Relaxed structures: Nb3Al2C

In Nb3Al2C, one Nb atom in 24 was replaced by Cr or Pb. All runs used one cell of 48 atoms, in which the atoms and the lattice relaxed.

Cr substituting for Nb in Nb3Al2C (P4132), 1 in 24, spin-polarized, relaxed in r2SCAN:
{"group": "C2", "cell": {"a": 17.327, "b": 10.02, "c": 9.985, "beta": 125.02}, "sites": [["Al", "4c", 0.027, 0.5074, 0.1527], ["Al", "4c", 0.0271, 0.01, 0.6513], ["Al", "4c", 0.0969, 0.4358, 0.7908], ["Al", "4c", 0.0975, 0.9379, 0.2939], ["Al", "4c", 0.152, 0.6874, 0.3477], ["Al", "4c", 0.153, 0.1877, 0.8483], ["Al", "4c", 0.2224, 0.6165, 0.8473], ["Al", "4c", 0.2227, 0.117, 0.3486], ["C", "2a", 0, 0.188, 0], ["C", "2b", 0, 0.688, 0.5], ["C", "4c", 0.1215, 0.3109, 0.506], ["C", "4c", 0.1251, 0.8124, 0.9992], ["C", "4c", 0.2493, 0.4377, 0.2517], ["Cr", "2b", 0, 0.27, 0.5], ["Nb", "2a", 0, 0.7677, 0], ["Nb", "4c", 0.0403, 0.2282, 0.2522], ["Nb", "4c", 0.0403, 0.7276, 0.75], ["Nb", "4c", 0.0846, 0.0226, 0.9993], ["Nb", "4c", 0.0848, 0.5205, 0.5006], ["Nb", "4c", 0.1249, 0.3128, 0.0805], ["Nb", "4c", 0.1251, 0.8126, 0.5803], ["Nb", "4c", 0.165, 0.6031, 0.0804], ["Nb", "4c", 0.1656, 0.1038, 0.5816], ["Nb", "4c", 0.209, 0.3952, 0.421], ["Nb", "4c", 0.2099, 0.8984, 0.9189], ["Nb", "4c", 0.2489, 0.8578, 0.2489]]}

Cr substituting for Nb in Nb3Al2C (P4132), 1 in 24, spin-polarized, relaxed in PBEsol (doubtful):
{"group": "C2", "cell": {"a": 17.19, "b": 9.959, "c": 9.916, "beta": 124.96}, "sites": [["Al", "4c", 0.0275, 0.5066, 0.1532], ["Al", "4c", 0.0277, 0.0099, 0.6513], ["Al", "4c", 0.0966, 0.4355, 0.7894], ["Al", "4c", 0.097, 0.9376, 0.2923], ["Al", "4c", 0.1527, 0.6871, 0.3476], ["Al", "4c", 0.1532, 0.1881, 0.8475], ["Al", "4c", 0.2219, 0.6176, 0.8467], ["Al", "4c", 0.2221, 0.1177, 0.3482], ["C", "2a", 0, 0.188, 0], ["C", "2b", 0, 0.6885, 0.5], ["C", "4c", 0.12, 0.3106, 0.5055], ["C", "4c", 0.1251, 0.8125, 0.9991], ["C", "4c", 0.2491, 0.4378, 0.2525], ["Cr", "2b", 0, 0.2696, 0.5], ["Nb", "2a", 0, 0.7677, 0], ["Nb", "4c", 0.0395, 0.2284, 0.2526], ["Nb", "4c", 0.0405, 0.7272, 0.75], ["Nb", "4c", 0.0843, 0.52, 0.501], ["Nb", "4c", 0.0849, 0.0227, 0.9996], ["Nb", "4c", 0.1247, 0.313, 0.0801], ["Nb", "4c", 0.1251, 0.8128, 0.5796], ["Nb", "4c", 0.1648, 0.1035, 0.5815], ["Nb", "4c", 0.165, 0.6031, 0.0805], ["Nb", "4c", 0.2087, 0.3942, 0.4223], ["Nb", "4c", 0.2099, 0.8989, 0.9182], ["Nb", "4c", 0.2492, 0.858, 0.2488]]}

Pb substituting for Nb in Nb3Al2C (P4132), 1 in 24, relaxed in r2SCAN:
{"group": "C2", "cell": {"a": 17.441, "b": 10.047, "c": 10.031, "beta": 124.76}, "sites": [["Al", "4c", 0.0269, 0.4926, 0.9014], ["Al", "4c", 0.0276, 0.0004, 0.3985], ["Al", "4c", 0.0985, 0.061, 0.9028], ["Al", "4c", 0.1004, 0.5587, 0.4005], ["Al", "4c", 0.1503, 0.3125, 0.9542], ["Al", "4c", 0.157, 0.8144, 0.4569], ["Al", "4c", 0.2221, 0.3837, 0.6001], ["Al", "4c", 0.2222, 0.8808, 0.0964], ["C", "2a", 0, 0.812, 0], ["C", "2b", 0, 0.3132, 0.5], ["C", "4c", 0.1238, 0.188, 0.2494], ["C", "4c", 0.141, 0.689, 0.7735], ["C", "4c", 0.2497, 0.0651, 0.7457], ["Nb", "2a", 0, 0.2318, 0], ["Nb", "4c", 0.0404, 0.274, 0.3303], ["Nb", "4c", 0.0427, 0.7724, 0.8316], ["Nb", "4c", 0.0838, 0.9769, 0.1701], ["Nb", "4c", 0.0868, 0.4763, 0.6726], ["Nb", "4c", 0.1242, 0.1887, 0.6685], ["Nb", "4c", 0.1245, 0.6869, 0.1697], ["Nb", "4c", 0.1655, 0.3962, 0.2489], ["Nb", "4c", 0.1673, 0.8991, 0.7497], ["Nb", "4c", 0.209, 0.1026, 0.4979], ["Nb", "4c", 0.2118, 0.595, 0.0076], ["Nb", "4c", 0.2454, 0.1404, 0.242], ["Pb", "2b", 0, 0.7338, 0.5]]}

Pb substituting for Nb in Nb3Al2C (P4132), 1 in 24, relaxed in PBEsol:
{"group": "C2", "cell": {"a": 17.338, "b": 9.988, "c": 9.972, "beta": 124.74}, "sites": [["Al", "4c", 0.0274, 0.4935, 0.9019], ["Al", "4c", 0.0282, 0.0017, 0.399], ["Al", "4c", 0.0981, 0.0608, 0.9034], ["Al", "4c", 0.1002, 0.5587, 0.4008], ["Al", "4c", 0.1508, 0.3123, 0.9555], ["Al", "4c", 0.1574, 0.8142, 0.4585], ["Al", "4c", 0.2216, 0.3827, 0.5997], ["Al", "4c", 0.2218, 0.8797, 0.0959], ["C", "2a", 0, 0.8118, 0], ["C", "2b", 0, 0.3137, 0.5], ["C", "4c", 0.1237, 0.1879, 0.2493], ["C", "4c", 0.1406, 0.6887, 0.773], ["C", "4c", 0.2496, 0.0653, 0.7455], ["Nb", "2a", 0, 0.2318, 0], ["Nb", "4c", 0.0404, 0.2743, 0.3303], ["Nb", "4c", 0.0426, 0.7719, 0.8313], ["Nb", "4c", 0.0837, 0.9766, 0.17], ["Nb", "4c", 0.0866, 0.4769, 0.6724], ["Nb", "4c", 0.1241, 0.1886, 0.6684], ["Nb", "4c", 0.1244, 0.6869, 0.1698], ["Nb", "4c", 0.1655, 0.3964, 0.2486], ["Nb", "4c", 0.1672, 0.8991, 0.7494], ["Nb", "4c", 0.2089, 0.1027, 0.4977], ["Nb", "4c", 0.2118, 0.5949, 0.0079], ["Nb", "4c", 0.2453, 0.1402, 0.242], ["Pb", "2b", 0, 0.7344, 0.5]]}
